Relaxed structures: BaPt2Sb2

One point defect at a time was put into BaPt2Sb2: Sb vacancy (4-fold site); Ba vacancy; Pt vacancy (next to 1 Pt and 4 Sb). The perfect cell has 40 atoms. Its lattice was held, and the atoms relaxed.

A neutral Sb vacancy (4-fold site) in BaPt2Sb2 (C2/m), 40-atom cell, relaxed in r2SCAN:
39
Lattice="6.7966 -6.8407 -0.0097 -6.7966 -6.8407 0.0097 -6.5424 0 -10.4657" pbc="T T T"
Pt -3.179 -8.829 -10.428
Sb -8.49 -6.839 -9.262
Sb -5.043 -3.425 -9.285
Sb -5.119 -10.262 -9.186
Sb -1.661 -6.845 -9.199
Ba -1.551 -10.26 -7.869
Ba -4.94 -6.844 -7.854
Ba -1.61 -3.36 -7.839
Ba -4.891 -0.068 -7.847
Pt -8.273 -6.727 -6.598
Pt -5.076 -3.526 -6.618
Pt -4.978 -10.261 -6.407
Pt -1.573 -6.845 -6.418
Sb 0.121 -5.135 -5.303
Sb -3.271 -12.088 -5.233
Sb -3.271 -8.562 -5.233
Sb -6.812 -8.543 -5.226
Sb 0.27 -8.543 -5.24
Sb -6.664 -5.135 -5.163
Sb -3.271 -4.983 -5.233
Pt -1.565 -10.261 -4.059
Pt -4.969 -6.845 -4.048
Pt 1.731 -6.727 -3.868
Pt -1.466 -3.526 -3.847
Ba -4.991 -10.26 -2.597
Ba -1.603 -6.844 -2.612
Ba -4.933 -3.36 -2.627
Ba -1.651 -0.068 -2.619
Sb -1.423 -10.262 -1.28
Sb -4.882 -6.845 -1.266
Sb 1.947 -6.839 -1.204
Sb -1.499 -3.425 -1.181
Pt 0 -12.244 0
Pt -3.364 -8.829 -0.038
Pt 0 -8.275 0
Pt 0 -5.395 0
Pt -3.484 -4.863 0.005
Pt 3.484 -4.863 -0.005
Pt 0 -1.426 0

A neutral Sb vacancy (4-fold site) in BaPt2Sb2 (C2/m), 40-atom cell, relaxed in PBEsol:
39
Lattice="6.7107 -6.7837 -0.0157 -6.7107 -6.7837 0.0157 -6.4504 0 -10.3856" pbc="T T T"
Pt -2.999 -4.819 -10.392
Pt -3.136 -8.756 -10.345
Sb -8.392 -6.776 -9.184
Sb -4.98 -3.397 -9.212
Sb -5.067 -10.174 -9.105
Sb -1.645 -6.795 -9.121
Ba -1.528 -10.178 -7.811
Ba -4.881 -6.785 -7.791
Ba -1.592 -3.33 -7.778
Ba -4.832 -0.066 -7.786
Pt -4.994 -3.487 -6.57
Pt -8.176 -6.682 -6.547
Pt -4.911 -10.173 -6.387
Pt -1.548 -6.791 -6.402
Sb 0.124 -5.09 -5.265
Sb -3.225 -11.98 -5.193
Sb -6.719 -8.474 -5.181
Sb -3.225 -8.489 -5.193
Sb 0.268 -8.474 -5.204
Sb -3.225 -4.957 -5.193
Sb -6.574 -5.09 -5.121
Pt -1.539 -10.173 -3.998
Pt -4.902 -6.791 -3.984
Pt 1.725 -6.682 -3.839
Pt -1.456 -3.487 -3.816
Ba -4.922 -10.178 -2.574
Ba -1.569 -6.785 -2.594
Ba -4.858 -3.33 -2.608
Ba -1.618 -0.066 -2.599
Sb -1.383 -10.174 -1.281
Sb -4.806 -6.795 -1.264
Sb 1.942 -6.776 -1.202
Sb -1.471 -3.397 -1.174
Pt 0 -12.145 0
Pt -3.314 -8.756 -0.04
Pt 0 -8.199 0
Pt 0 -5.353 0
Pt -3.451 -4.819 0.006
Pt 0 -1.417 0

A neutral Ba vacancy in BaPt2Sb2 (C2/m), 40-atom cell, relaxed in r2SCAN:
39
Lattice="6.7966 -6.8407 -0.0097 -6.7966 -6.8407 0.0097 -6.5424 0 -10.4657" pbc="T T T"
Pt -3.153 -8.8 -10.459
Pt -3.153 -4.881 -10.459
Pt -6.469 -12.26 -10.431
Pt -6.636 -8.277 -10.45
Pt -6.636 -5.404 -10.45
Pt -6.469 -1.422 -10.431
Sb -5.069 -10.276 -9.221
Sb -8.601 -6.841 -9.203
Sb -1.612 -6.841 -9.219
Sb -5.069 -3.406 -9.221
Ba -1.539 -10.254 -7.883
Ba -4.942 -6.841 -7.899
Ba -1.539 -3.427 -7.883
Pt -4.974 -10.222 -6.476
Pt -8.352 -6.841 -6.473
Pt -1.607 -6.841 -6.472
Pt -4.974 -3.46 -6.476
Sb -3.31 -11.998 -5.303
Sb 0.157 -8.521 -5.306
Sb 0.157 -5.161 -5.306
Sb -3.31 -1.684 -5.303
Sb -3.265 -8.566 -5.218
Sb -6.675 -8.54 -5.219
Sb -6.675 -5.142 -5.219
Sb -3.265 -5.115 -5.218
Pt -1.57 -10.275 -4.005
Pt -4.966 -6.841 -3.976
Pt 1.818 -6.841 -3.955
Pt -1.57 -3.406 -4.005
Ba -4.994 -10.279 -2.588
Ba -1.581 -6.841 -2.604
Ba 5.183 -6.841 -2.576
Ba -4.994 -3.402 -2.588
Sb -1.444 -10.318 -1.229
Sb -4.805 -6.841 -1.193
Sb 1.882 -6.841 -1.19
Sb -1.444 -3.364 -1.229
Pt -3.362 -8.864 -0.015
Pt -3.362 -4.817 -0.015

A neutral Ba vacancy in BaPt2Sb2 (C2/m), 40-atom cell, relaxed in PBEsol:
39
Lattice="6.7107 -6.7837 -0.0157 -6.7107 -6.7837 0.0157 -6.4504 0 -10.3856" pbc="T T T"
Pt -6.356 -12.158 -10.359
Pt -3.094 -8.717 -10.379
Pt -6.563 -8.206 -10.36
Pt -6.563 -5.361 -10.36
Pt -3.094 -4.85 -10.379
Pt -6.356 -1.41 -10.359
Sb -5.013 -10.167 -9.148
Sb -8.518 -6.784 -9.119
Sb -1.576 -6.784 -9.148
Sb -5.013 -3.4 -9.148
Ba -1.522 -10.17 -7.825
Ba -4.875 -6.784 -7.837
Ba -1.522 -3.397 -7.825
Pt -4.903 -10.133 -6.452
Pt -1.579 -6.784 -6.453
Pt -4.903 -3.435 -6.452
Pt -8.241 -6.784 -6.443
Sb -3.262 -11.897 -5.255
Sb 0.157 -8.457 -5.266
Sb 0.157 -5.11 -5.266
Sb -3.262 -1.67 -5.255
Sb -6.587 -8.472 -5.176
Sb -3.217 -8.491 -5.178
Sb -6.587 -5.096 -5.176
Sb -3.217 -5.076 -5.178
Pt -1.547 -10.19 -3.945
Pt -4.901 -6.784 -3.921
Pt 1.795 -6.784 -3.895
Pt -1.547 -3.378 -3.945
Ba -4.923 -10.197 -2.568
Ba -1.549 -6.784 -2.588
Ba 5.125 -6.784 -2.559
Ba -4.923 -3.37 -2.568
Sb -1.41 -10.239 -1.228
Sb -4.72 -6.784 -1.207
Sb 1.857 -6.784 -1.183
Sb -1.41 -3.328 -1.228
Pt -3.33 -8.802 -0.022
Pt -3.33 -4.765 -0.022

A neutral Pt vacancy (next to 1 Pt and 4 Sb) in BaPt2Sb2 (C2/m), 40-atom cell, relaxed in r2SCAN:
39
Lattice="6.7966 -6.8407 -0.0097 -6.7966 -6.8407 0.0097 -6.5424 0 -10.4657" pbc="T T T"
Pt -6.452 -1.473 -10.405
Pt -6.317 -5.433 -10.348
Sb -5.059 -10.299 -9.246
Sb -1.677 -6.921 -9.201
Sb -8.293 -6.698 -9.167
Sb -5.048 -3.423 -9.211
Ba -8.36 -10.227 -7.971
Ba -1.529 -10.249 -7.879
Ba -4.905 -6.866 -7.858
Ba -11.721 -6.823 -7.916
Pt -4.976 -10.258 -6.501
Pt -8.357 -6.835 -6.457
Pt -1.56 -6.832 -6.464
Pt -4.945 -3.404 -6.471
Sb -3.286 -11.959 -5.244
Sb -6.669 -8.563 -5.228
Sb -3.279 -8.545 -5.239
Sb 0.127 -8.542 -5.238
Sb -6.669 -5.111 -5.228
Sb -3.256 -5.119 -5.222
Sb 0.127 -5.117 -5.238
Sb -3.263 -1.704 -5.227
Pt -1.597 -10.245 -3.995
Pt -4.981 -6.835 -3.999
Pt 1.814 -6.832 -4.012
Pt -1.566 -3.417 -3.965
Ba 1.783 -10.249 -2.597
Ba -1.637 -0.025 -2.608
Ba -4.979 -10.227 -2.485
Ba -1.618 -6.823 -2.54
Sb -1.495 -10.264 -1.254
Sb 1.931 -6.921 -1.274
Sb -5.046 -6.698 -1.289
Sb -1.484 -3.459 -1.219
Pt -0.225 -12.273 -0.118
Pt -0.09 -8.314 -0.061
Pt 3.398 -8.875 -0.005
Pt -3.398 -4.983 0.005
Pt 3.398 -4.813 -0.005

A neutral Pt vacancy (next to 1 Pt and 4 Sb) in BaPt2Sb2 (C2/m), 40-atom cell, relaxed in PBEsol:
39
Lattice="6.7107 -6.7837 -0.0157 -6.7107 -6.7837 0.0157 -6.4504 0 -10.3856" pbc="T T T"
Pt -6.265 -5.369 -10.304
Pt -6.399 -1.455 -10.341
Sb -5.017 -10.227 -9.18
Sb -1.673 -6.847 -9.133
Sb -8.2 -6.666 -9.094
Sb -4.98 -3.383 -9.147
Ba -4.867 -13.553 -7.853
Ba -8.255 -10.147 -7.895
Ba -1.508 -10.166 -7.823
Ba -4.851 -6.8 -7.799
Pt -4.907 -10.174 -6.481
Pt -4.875 -3.373 -6.451
Pt -8.247 -6.781 -6.426
Pt -1.535 -6.775 -6.444
Sb -3.238 -11.86 -5.204
Sb -6.581 -8.496 -5.185
Sb -3.234 -8.473 -5.206
Sb 0.13 -8.474 -5.201
Sb -6.581 -5.066 -5.185
Sb -3.213 -5.077 -5.182
Sb 0.13 -5.072 -5.201
Sb -3.217 -1.689 -5.18
Pt 1.795 -6.775 -3.957
Pt -1.575 -10.157 -3.934
Pt -4.914 -6.781 -3.944
Pt -1.543 -3.39 -3.904
Ba -4.942 -3.382 -2.562
Ba -1.6 -0.016 -2.587
Ba -4.906 -10.147 -2.475
Ba -1.583 -6.769 -2.532
Sb 1.934 -6.847 -1.268
Sb -4.961 -6.666 -1.276
Sb -1.47 -10.166 -1.239
Sb -1.433 -3.443 -1.205
Pt -0.186 -12.153 -0.081
Pt 3.355 -8.814 -0.008
Pt -0.051 -8.239 -0.045
Pt -3.355 -4.942 0.008
Pt 3.355 -4.782 -0.008
